Relaxed structures: Ca2Pd3Si

In Ca2Pd3Si, one Si atom in 4 was replaced by Ga, Ge or As. All runs used one cell of 24 atoms, in which the atoms and the lattice relaxed.

Ca2Pd3Si (R-3m), relaxed in r2SCAN+rVV10:
{"group": "R-3m", "cell": {"a": 5.576, "c": 11.999}, "sites": [["Ca", "6c", 0, 0, 0.3718], ["Pd", "9d", 0, 0.5, 0.5], ["Si", "3a", 0, 0, 0]]}

Ga substituting for Si in Ca2Pd3Si (R-3m), 1 in 4, relaxed in r2SCAN:
{"group": "R-3m", "cell": {"a": 11.213, "c": 12.107}, "sites": [["Ca", "6c", 0, 0, 0.3726], ["Ca", "18h", 0.0003, 0.5002, 0.3711], ["Ga", "3a", 0, 0, 0], ["Pd", "18g", 0, 0.2499, 0.5], ["Pd", "18h", 0.0839, 0.1677, 0.1712], ["Si", "9e", 0, 0.5, 0]]}

Ga substituting for Si in Ca2Pd3Si (R-3m), 1 in 4, relaxed in PBEsol:
{"group": "R-3m", "cell": {"a": 11.118, "c": 12.028}, "sites": [["Ca", "6c", 0, 0, 0.3736], ["Ca", "18h", 0.0001, 0.5, 0.3719], ["Ga", "3a", 0, 0, 0], ["Pd", "18g", 0, 0.25, 0.5], ["Pd", "18h", 0.0837, 0.1675, 0.1715], ["Si", "9e", 0, 0.5, 0]]}

Ga substituting for Si in Ca2Pd3Si (R-3m), 1 in 4, relaxed in r2SCAN+rVV10:
{"group": "R-3m", "cell": {"a": 11.161, "c": 12.064}, "sites": [["Ca", "6c", 0, 0, 0.373], ["Ca", "18h", 0.0002, 0.5001, 0.3715], ["Ga", "3a", 0, 0, 0], ["Pd", "18g", 0, 0.2499, 0.5], ["Pd", "18h", 0.0838, 0.1676, 0.1711], ["Si", "9e", 0, 0.5, 0]]}

Ga substituting for Si in Ca2Pd3Si (R-3m), 1 in 4, relaxed in HSE06:
{"group": "R-3m", "cell": {"a": 11.297, "c": 12.068}, "sites": [["Ca", "6c", 0, 0, 0.3716], ["Ca", "18h", 0.0006, 0.5003, 0.3702], ["Ga", "3a", 0, 0, 0], ["Pd", "18g", 0, 0.2498, 0.5], ["Pd", "18h", 0.084, 0.168, 0.1714], ["Si", "9e", 0, 0.5, 0]]}

Ge substituting for Si in Ca2Pd3Si (R-3m), 1 in 4, relaxed in r2SCAN:
{"group": "R-3m", "cell": {"a": 11.21, "c": 12.109}, "sites": [["Ca", "6c", 0, 0, 0.3734], ["Ca", "18h", 0.0009, 0.5004, 0.6291], ["Ge", "3a", 0, 0, 0], ["Pd", "18g", 0, 0.2501, 0.5], ["Pd", "18h", 0.0839, 0.1678, 0.1723], ["Si", "9e", 0, 0.5, 0]]}

Ge substituting for Si in Ca2Pd3Si (R-3m), 1 in 4, relaxed in PBEsol:
{"group": "R-3m", "cell": {"a": 11.111, "c": 12.033}, "sites": [["Ca", "6c", 0, 0, 0.3742], ["Ca", "18h", 0.0007, 0.5004, 0.6282], ["Ge", "3a", 0, 0, 0], ["Pd", "18g", 0, 0.2502, 0.5], ["Pd", "18h", 0.0838, 0.1676, 0.1719], ["Si", "9e", 0, 0.5, 0]]}

Ge substituting for Si in Ca2Pd3Si (R-3m), 1 in 4, relaxed in r2SCAN+rVV10:
{"group": "R-3m", "cell": {"a": 11.156, "c": 12.071}, "sites": [["Ca", "6c", 0, 0, 0.3737], ["Ca", "18h", 0.0009, 0.5004, 0.6287], ["Ge", "3a", 0, 0, 0], ["Pd", "18g", 0, 0.2502, 0.5], ["Pd", "18h", 0.0839, 0.1677, 0.172], ["Si", "9e", 0, 0.5, 0]]}

Ge substituting for Si in Ca2Pd3Si (R-3m), 1 in 4, relaxed in HSE06:
{"group": "R-3m", "cell": {"a": 11.303, "c": 12.04}, "sites": [["Ca", "6c", 0, 0, 0.3721], ["Ca", "18h", 0.0007, 0.5003, 0.6302], ["Ge", "3a", 0, 0, 0], ["Pd", "18g", 0, 0.25, 0.5], ["Pd", "18h", 0.084, 0.168, 0.172], ["Si", "9e", 0, 0.5, 0]]}

As substituting for Si in Ca2Pd3Si (R-3m), 1 in 4, relaxed in r2SCAN:
{"group": "R-3m", "cell": {"a": 11.179, "c": 12.197}, "sites": [["As", "3a", 0, 0, 0], ["Ca", "6c", 0, 0, 0.376], ["Ca", "18h", 0.0038, 0.5019, 0.6292], ["Pd", "18g", 0, 0.251, 0.5], ["Pd", "18h", 0.0838, 0.1676, 0.1777], ["Si", "9e", 0, 0.5, 0]]}

As substituting for Si in Ca2Pd3Si (R-3m), 1 in 4, relaxed in PBEsol:
{"group": "R-3m", "cell": {"a": 11.087, "c": 12.101}, "sites": [["As", "3a", 0, 0, 0], ["Ca", "6c", 0, 0, 0.3764], ["Ca", "18h", 0.0036, 0.5018, 0.6283], ["Pd", "18g", 0, 0.2508, 0.5], ["Pd", "18h", 0.0837, 0.1675, 0.1766], ["Si", "9e", 0, 0.5, 0]]}

As substituting for Si in Ca2Pd3Si (R-3m), 1 in 4, relaxed in r2SCAN+rVV10:
{"group": "R-3m", "cell": {"a": 11.127, "c": 12.153}, "sites": [["As", "3a", 0, 0, 0], ["Ca", "6c", 0, 0, 0.3763], ["Ca", "18h", 0.0039, 0.502, 0.6288], ["Pd", "18g", 0, 0.251, 0.5], ["Pd", "18h", 0.0837, 0.1675, 0.1773], ["Si", "9e", 0, 0.5, 0]]}

As substituting for Si in Ca2Pd3Si (R-3m), 1 in 4, relaxed in HSE06:
{"group": "R-3m", "cell": {"a": 11.276, "c": 12.11}, "sites": [["As", "3a", 0, 0, 0], ["Ca", "6c", 0, 0, 0.3746], ["Ca", "18h", 0.0035, 0.5018, 0.6304], ["Pd", "18g", 0, 0.2509, 0.5], ["Pd", "18h", 0.084, 0.1679, 0.177], ["Si", "9e", 0, 0.5, 0]]}
